Relaxed structures: LiCuTi4S8

A uniaxial stress strained LiCuTi4S8 along [111]. Positive strain is tensile. The atoms and the rest of the lattice relaxed, so that the only stress is the imposed one.

LiCuTi4S8 (F-43m), -2% uniaxial strain along [111], relaxed in PBE:
{"group": "R3m", "cell": {"a": 7.171, "c": 17.108}, "sites": [["Cu", "3a", 0, 0, 0.7522], ["Li", "3a", 0, 0, 0.9964], ["S", "3a", 0, 0, 0.1311], ["S", "3a", 0, 0, 0.6203], ["S", "9b", 0.0131, 0.5066, 0.127], ["S", "9b", 0.1769, 0.3537, 0.9562], ["Ti", "3a", 0, 0, 0.3756], ["Ti", "9b", 0.0003, 0.5001, 0.8749]]}

LiCuTi4S8 (F-43m), -1% uniaxial strain along [111], relaxed in PBE:
{"group": "R3m", "cell": {"a": 7.149, "c": 17.282}, "sites": [["Cu", "3a", 0, 0, 0.7511], ["Li", "3a", 0, 0, 0.9983], ["S", "3a", 0, 0, 0.1318], ["S", "3a", 0, 0, 0.6201], ["S", "9b", 0.0133, 0.5067, 0.1268], ["S", "9b", 0.1767, 0.3534, 0.956], ["Ti", "3a", 0, 0, 0.3754], ["Ti", "9b", 0.1667, 0.3334, 0.2083]]}

LiCuTi4S8 (F-43m), +1% uniaxial strain along [111], relaxed in PBE:
{"group": "R3m", "cell": {"a": 7.105, "c": 17.632}, "sites": [["Cu", "3a", 0, 0, 0.749], ["Li", "3a", 0, 0, 0.0016], ["S", "3a", 0, 0, 0.133], ["S", "3a", 0, 0, 0.6197], ["S", "9b", 0.0137, 0.5069, 0.1266], ["S", "9b", 0.1764, 0.3529, 0.9557], ["Ti", "3a", 0, 0, 0.3749], ["Ti", "9b", 0.167, 0.3339, 0.2083]]}

LiCuTi4S8 (F-43m), +2% uniaxial strain along [111], relaxed in PBE:
{"group": "R3m", "cell": {"a": 7.084, "c": 17.806}, "sites": [["Cu", "3a", 0, 0, 0.748], ["Li", "3a", 0, 0, 0.0032], ["S", "3a", 0, 0, 0.1336], ["S", "3a", 0, 0, 0.6195], ["S", "9b", 0.014, 0.507, 0.1264], ["S", "9b", 0.1763, 0.3526, 0.9555], ["Ti", "3a", 0, 0, 0.3747], ["Ti", "9b", 0.1671, 0.3341, 0.2084]]}

LiCuTi4S8 (F-43m), +2% uniaxial strain along [111], other dimensions held, relaxed in PBE:
{"group": "R3m", "cell": {"a": 7.127, "c": 17.806}, "sites": [["Cu", "3a", 0, 0, 0.7485], ["Li", "3a", 0, 0, 0.0024], ["S", "3a", 0, 0, 0.1338], ["S", "3a", 0, 0, 0.6194], ["S", "9b", 0.0145, 0.5073, 0.1266], ["S", "9b", 0.177, 0.354, 0.9555], ["Ti", "3a", 0, 0, 0.3748], ["Ti", "9b", 0.167, 0.334, 0.2083]]}
